Relaxed structures: La10Ge3As3

One point defect at a time was put into La10Ge3As3: La vacancy (next to 3 As, 3 Ge and 8 La); H interstitial. The perfect cell has 48 atoms. Its lattice was held, and the atoms relaxed.

La10Ge3As3 (P31m), relaxed in r2SCAN:
{"group": "P31m", "cell": {"a": 9.079, "c": 6.66}, "sites": [["As", "3c", 0, 0.3813, 0.5], ["Ge", "3c", 0, 0.6162, 0], ["La", "2b", "1/3", "2/3", 0.2584], ["La", "2b", "1/3", "2/3", 0.7415], ["La", "3c", 0, 0.2548, 0.0001], ["La", "3c", 0, 0.7493, 0.5001]]}

La10Ge3As3 (P31m), relaxed in PBEsol:
{"group": "P31m", "cell": {"a": 8.987, "c": 6.457}, "sites": [["As", "3c", 0, 0.3798, 0.5], ["Ge", "3c", 0, 0.6179, 0], ["La", "2b", "1/3", "2/3", 0.2616], ["La", "2b", "1/3", "2/3", 0.7383], ["La", "3c", 0, 0.2612, 0.0002], ["La", "3c", 0, 0.7454, 0.4999]]}

A neutral La vacancy (next to 3 As, 3 Ge and 8 La) in La10Ge3As3 (P31m), 48-atom cell, relaxed in r2SCAN:
{"group": "R3", "cell": {"a": 15.725, "c": 19.981}, "sites": [["As", "9b", 0.2023, 0.4541, 0.1691], ["As", "9b", 0.2028, 0.0765, 0.1704], ["As", "9b", 0.2066, 0.0812, 0.8316], ["Ge", "9b", 0.0729, 0.2014, 0.6628], ["Ge", "9b", 0.079, 0.2051, 0.0008], ["Ge", "9b", 0.0808, 0.2146, 0.331], ["La", "3a", 0, 0, 0.088], ["La", "3a", 0, 0, 0.2627], ["La", "3a", 0, 0, 0.5701], ["La", "3a", 0, 0, 0.7507], ["La", "3a", 0, 0, 0.9141], ["La", "9b", 0.0045, 0.3369, 0.5808], ["La", "9b", 0.0072, 0.3337, 0.7509], ["La", "9b", 0.081, 0.5837, 0.5032], ["La", "9b", 0.0828, 0.835, 0.1693], ["La", "9b", 0.0869, 0.8449, 0.4914], ["La", "9b", 0.1671, 0.7515, 0.6654], ["La", "9b", 0.1681, 0.7475, 0.3304], ["La", "9b", 0.1808, 0.7539, 0.0075]]}

A neutral La vacancy (next to 3 As, 3 Ge and 8 La) in La10Ge3As3 (P31m), 48-atom cell, relaxed in PBEsol:
{"group": "R3", "cell": {"a": 15.565, "c": 19.372}, "sites": [["As", "9b", 0.2022, 0.453, 0.1695], ["As", "9b", 0.2034, 0.0768, 0.1706], ["As", "9b", 0.2075, 0.0828, 0.8311], ["Ge", "9b", 0.0728, 0.2014, 0.6624], ["Ge", "9b", 0.0812, 0.2058, 0.001], ["Ge", "9b", 0.0826, 0.2157, 0.3304], ["La", "3a", 0, 0, 0.0901], ["La", "3a", 0, 0, 0.2627], ["La", "3a", 0, 0, 0.5656], ["La", "3a", 0, 0, 0.7523], ["La", "3a", 0, 0, 0.912], ["La", "9b", 0.0052, 0.334, 0.752], ["La", "9b", 0.0053, 0.3375, 0.58], ["La", "9b", 0.0824, 0.5815, 0.5033], ["La", "9b", 0.0835, 0.8381, 0.1687], ["La", "9b", 0.0878, 0.8472, 0.4918], ["La", "9b", 0.1714, 0.7481, 0.3312], ["La", "9b", 0.1738, 0.7556, 0.6661], ["La", "9b", 0.1848, 0.756, 0.0074]]}

A neutral H interstitial in La10Ge3As3 (P31m), 48-atom cell, relaxed in r2SCAN:
{"group": "R3m", "cell": {"a": 15.725, "c": 19.981}, "sites": [["As", "9b", 0.206, 0.412, 0.4985], ["As", "9b", 0.2062, 0.4125, 0.8334], ["As", "9b", 0.2064, 0.4129, 0.1678], ["Ge", "9b", 0.0772, 0.5386, 0.6667], ["Ge", "9b", 0.0775, 0.5387, 0.0011], ["Ge", "9b", 0.0785, 0.5393, 0.3329], ["H", "3a", 0, 0, 0.5789], ["La", "9b", 0.0834, 0.1668, 0.1677], ["La", "9b", 0.0835, 0.167, 0.8317], ["La", "9b", 0.0841, 0.1683, 0.5011], ["La", "9b", 0.1692, 0.0846, 0.9998], ["La", "9b", 0.1693, 0.0846, 0.335], ["La", "9b", 0.1722, 0.0861, 0.6665], ["La", "18c", 0.0005, 0.3322, 0.0862], ["La", "18c", 0.0008, 0.3323, 0.9138]]}

A neutral H interstitial in La10Ge3As3 (P31m), 48-atom cell, relaxed in PBEsol:
{"group": "R3m", "cell": {"a": 15.565, "c": 19.372}, "sites": [["As", "9b", 0.2065, 0.4129, 0.4989], ["As", "9b", 0.2067, 0.4134, 0.1677], ["As", "9b", 0.2067, 0.4134, 0.8332], ["Ge", "9b", 0.0783, 0.5392, 0.0006], ["Ge", "9b", 0.0786, 0.5393, 0.6669], ["Ge", "9b", 0.0789, 0.5395, 0.3332], ["H", "3a", 0, 0, 0.5802], ["La", "9b", 0.0846, 0.1692, 0.8321], ["La", "9b", 0.0847, 0.1694, 0.5015], ["La", "9b", 0.0848, 0.1696, 0.1673], ["La", "9b", 0.1735, 0.0868, 0.3344], ["La", "9b", 0.1737, 0.0868, 0.6661], ["La", "9b", 0.1737, 0.0869, 0.9998], ["La", "18c", 0.0002, 0.3342, 0.7537], ["La", "18c", 0.0006, 0.3324, 0.913]]}
